Relaxed structures: CaFeSb2

Hydrostatic pressure was applied to CaFeSb2. The atoms and the lattice relaxed at each pressure.

CaFeSb2 (P4/nmm), spin-polarized, relaxed in PBEsol (VASP):
{"group": "P4/nmm", "origin": 2, "cell": {"a": 4.268, "c": 9.953}, "sites": [["Ca", "2c", 0.25, 0.25, 0.7508], ["Fe", "2a", 0.25, 0.75, 0], ["Sb", "2b", 0.25, 0.75, 0.5], ["Sb", "2c", 0.25, 0.25, 0.1366]]}

CaFeSb2 (P4/nmm), spin-polarized, relaxed in r2SCAN (VASP):
{"group": "P4/nmm", "origin": 2, "cell": {"a": 4.315, "c": 10.583}, "sites": [["Ca", "2c", 0.25, 0.25, 0.7359], ["Fe", "2a", 0.25, 0.75, 0], ["Sb", "2b", 0.25, 0.75, 0.5], ["Sb", "2c", 0.25, 0.25, 0.1432]]}

CaFeSb2 (P4/nmm), spin-polarized, relaxed in MS-B86bl (VASP):
{"group": "P4/nmm", "origin": 2, "cell": {"a": 4.325, "c": 10.467}, "sites": [["Ca", "2c", 0.25, 0.25, 0.7435], ["Fe", "2a", 0.25, 0.75, 0], ["Sb", "2b", 0.25, 0.75, 0.5], ["Sb", "2c", 0.25, 0.25, 0.1404]]}

CaFeSb2 (P4/nmm), at 1 GPa, spin-polarized, relaxed in PBEsol (VASP):
{"group": "P4/nmm", "origin": 2, "cell": {"a": 4.252, "c": 9.845}, "sites": [["Ca", "2c", 0.25, 0.25, 0.7515], ["Fe", "2a", 0.25, 0.75, 0], ["Sb", "2b", 0.25, 0.75, 0.5], ["Sb", "2c", 0.25, 0.25, 0.1379]]}

CaFeSb2 (P4/nmm), at 1 GPa, spin-polarized, relaxed in r2SCAN (VASP):
{"group": "P4/nmm", "origin": 2, "cell": {"a": 4.296, "c": 10.458}, "sites": [["Ca", "2c", 0.25, 0.25, 0.7374], ["Fe", "2a", 0.25, 0.75, 0], ["Sb", "2b", 0.25, 0.75, 0.5], ["Sb", "2c", 0.25, 0.25, 0.1446]]}

CaFeSb2 (P4/nmm), at 2 GPa, spin-polarized, relaxed in PBEsol (VASP):
{"group": "P4/nmm", "origin": 2, "cell": {"a": 4.236, "c": 9.747}, "sites": [["Ca", "2c", 0.25, 0.25, 0.7522], ["Fe", "2a", 0.25, 0.75, 0], ["Sb", "2b", 0.25, 0.75, 0.5], ["Sb", "2c", 0.25, 0.25, 0.1392]]}

CaFeSb2 (P4/nmm), at 2 GPa, spin-polarized, relaxed in r2SCAN (VASP):
{"group": "P4/nmm", "origin": 2, "cell": {"a": 4.278, "c": 10.349}, "sites": [["Ca", "2c", 0.25, 0.25, 0.7384], ["Fe", "2a", 0.25, 0.75, 0], ["Sb", "2b", 0.25, 0.75, 0.5], ["Sb", "2c", 0.25, 0.25, 0.1459]]}

CaFeSb2 (P4/nmm), at 3 GPa, spin-polarized, relaxed in PBEsol (VASP):
{"group": "P4/nmm", "origin": 2, "cell": {"a": 4.221, "c": 9.658}, "sites": [["Ca", "2c", 0.25, 0.25, 0.7528], ["Fe", "2a", 0.25, 0.75, 0], ["Sb", "2b", 0.25, 0.75, 0.5], ["Sb", "2c", 0.25, 0.25, 0.1403]]}

CaFeSb2 (P4/nmm), at 3 GPa, spin-polarized, relaxed in r2SCAN (VASP):
{"group": "P4/nmm", "origin": 2, "cell": {"a": 4.26, "c": 10.256}, "sites": [["Ca", "2c", 0.25, 0.25, 0.7392], ["Fe", "2a", 0.25, 0.75, 0], ["Sb", "2b", 0.25, 0.75, 0.5], ["Sb", "2c", 0.25, 0.25, 0.1471]]}

CaFeSb2 (P4/nmm), at 3 GPa, spin-polarized, relaxed in MS-B86bl (VASP):
{"group": "P4/nmm", "origin": 2, "cell": {"a": 4.299, "c": 9.931}, "sites": [["Ca", "2c", 0.25, 0.25, 0.7485], ["Fe", "2a", 0.25, 0.75, 0], ["Sb", "2b", 0.25, 0.75, 0.5], ["Sb", "2c", 0.25, 0.25, 0.1414]]}
